Relaxed structures: SrTa2O6

Films of SrTa2O6 were cut with (11-20) or (10-11) faces. Each has the bulk's composition, and bare surfaces. Indices refer to the conventional cell of the ordered crystal (P-31m). The in-plane lattice was held at the bulk's, and all atoms relaxed.

SrTa2O6 (P-31m), relaxed in r2SCAN+rVV10:
{"group": "P-31m", "cell": {"a": 5.306, "c": 5.245}, "sites": [["O", "6k", 0, 0.3818, 0.291], ["Sr", "1a", 0, 0, 0], ["Ta", "2d", "1/3", "2/3", 0.5]]}

The (11-20) surface of SrTa2O6 (P-31m), 10.6 Å film, relaxed in r2SCAN+rVV10:
36
Lattice="5.2452 0 0 0 9.1906 0 0 0 22.9609" pbc="T T F"
O 0.636 2.672 6.595
O 0.636 6.519 6.595
O 2.497 0 6.806
Ta 1.535 1.509 7.593
Ta 1.535 7.681 7.593
Sr 4.84 4.595 7.804
O 0.338 0 8.033
O 3.055 2.67 8.264
O 3.055 6.52 8.264
O 0.98 1.961 9.457
O 0.98 7.23 9.457
O 1.241 4.595 9.834
Ta 2.459 3.026 10.092
Ta 2.459 6.164 10.092
O 3.702 4.595 10.282
Sr 0.013 0 10.622
O 3.541 1.665 10.969
O 3.541 7.526 10.969
O 1.704 2.93 11.991
O 1.704 6.26 11.991
Sr 5.232 4.595 12.339
O 1.544 0 12.679
Ta 2.786 1.569 12.869
Ta 2.786 7.622 12.869
O 4.004 0 13.127
O 4.265 2.635 13.504
O 4.265 6.556 13.504
O 2.19 1.925 14.697
O 2.19 7.266 14.697
O 4.907 4.595 14.928
Sr 0.405 0 15.157
Ta 3.711 3.086 15.368
Ta 3.711 6.104 15.368
O 2.748 4.595 16.155
O 4.61 1.924 16.365
O 4.61 7.267 16.365

The (10-11) surface of SrTa2O6 (P-31m), 10.4 Å film, relaxed in HSE06:
27
Lattice="5.3094 0 0 -2.6547 7.0441 0 0 0 22.1977" pbc="T T F"
O 1.558 6.975 6.53
O 3.33 2.673 6.554
Ta 2.805 1.103 7.242
O -0.964 6.284 7.206
Sr -0.099 3.88 7.688
O 0.994 1.595 7.822
Ta -2.567 6.842 8.012
O 2.048 5.103 8.615
O 3.746 0.979 8.828
O -1.026 3.991 9.993
O -1.981 6.794 9.973
Ta 2.652 5.069 10.536
O 1.635 3.318 10.813
Sr 2.655 0.983 11.099
O 1.02 5.692 11.384
Ta 0.003 3.941 11.661
O -0.673 2.216 12.225
O -1.628 5.019 12.205
O 1.563 0.987 13.369
O 0.607 3.907 13.583
Ta -0.088 2.169 14.185
O 4.316 0.371 14.376
Sr 2.754 5.13 14.51
Ta 2.505 0.863 14.956
O 3.619 2.726 14.991
O -0.675 6.337 15.644
O 1.097 2.035 15.668

The (10-11) surface of SrTa2O6 (P-31m), 10.4 Å film, relaxed in PBEsol:
27
Lattice="5.2983 0 0 -2.6491 6.9955 0 0 0 22.1977" pbc="T T F"
O 1.566 6.952 6.533
O 3.346 2.702 6.58
O -0.94 6.249 7.215
Ta 2.812 1.124 7.27
Sr -0.093 3.873 7.711
O 0.998 1.619 7.843
Ta -2.55 6.808 8.02
O 2.04 5.069 8.617
O 3.757 0.998 8.86
O -1.023 3.959 9.984
O -1.962 6.769 9.983
Ta 2.646 5.044 10.542
O 1.639 3.28 10.811
Sr 2.649 0.976 11.099
O 1.01 5.668 11.387
Ta 0.003 3.904 11.656
O -0.687 2.178 12.214
O -1.626 4.989 12.213
O 1.541 0.955 13.338
O 0.609 3.879 13.58
Ta -0.1 2.14 14.177
O 4.3 0.334 14.355
Sr 2.742 5.075 14.486
Ta 2.486 0.829 14.928
O 3.59 2.699 14.983
O -0.696 6.246 15.618
O 1.084 1.996 15.665

The (10-11) surface of SrTa2O6 (P-31m), 10.4 Å film, relaxed in r2SCAN:
27
Lattice="5.3145 0 0 -2.6572 7.0235 0 0 0 22.1977" pbc="T T F"
O 1.564 6.977 6.528
O 3.331 2.702 6.561
O -0.957 6.278 7.207
Ta 2.812 1.127 7.255
Sr -0.081 3.89 7.688
O 1 1.614 7.839
Ta -2.565 6.832 8.012
O 2.048 5.096 8.616
O 3.761 1.002 8.841
O -1.027 3.981 9.985
O -1.979 6.791 9.981
Ta 2.655 5.068 10.547
O 1.639 3.301 10.806
Sr 2.657 0.98 11.099
O 1.018 5.682 11.391
Ta 0.002 3.916 11.651
O -0.678 2.193 12.216
O -1.63 5.003 12.212
O 1.554 0.959 13.357
O 0.609 3.888 13.582
Ta -0.092 2.152 14.186
O 4.315 0.347 14.359
Sr 2.738 5.093 14.509
Ta 2.503 0.833 14.943
O 3.614 2.706 14.99
O -0.674 6.282 15.637
O 1.093 2.007 15.669

The (10-11) surface of SrTa2O6 (P-31m), 10.4 Å film, relaxed in r2SCAN+rVV10:
27
Lattice="5.3062 0 0 -2.6531 6.9736 0 0 0 22.1977" pbc="T T F"
O 1.559 6.956 6.546
O 3.315 2.729 6.575
O -0.957 6.266 7.221
Ta 2.803 1.155 7.276
Sr -0.076 3.9 7.69
O 0.997 1.641 7.871
Ta -2.567 6.813 8.032
O 2.041 5.074 8.626
O 3.76 1.027 8.858
O -1.024 3.961 9.98
O -1.978 6.764 9.998
Ta 2.651 5.038 10.554
O 1.64 3.272 10.799
Sr 2.653 0.973 11.099
O 1.013 5.648 11.399
Ta 0.002 3.882 11.644
O -0.675 2.156 12.2
O -1.629 4.959 12.218
O 1.547 0.919 13.34
O 0.612 3.846 13.572
Ta -0.086 2.107 14.166
O 4.309 0.305 14.326
Sr 2.729 5.02 14.508
Ta 2.504 0.791 14.922
O 3.61 2.654 14.977
O -0.662 6.191 15.623
O 1.095 1.964 15.652
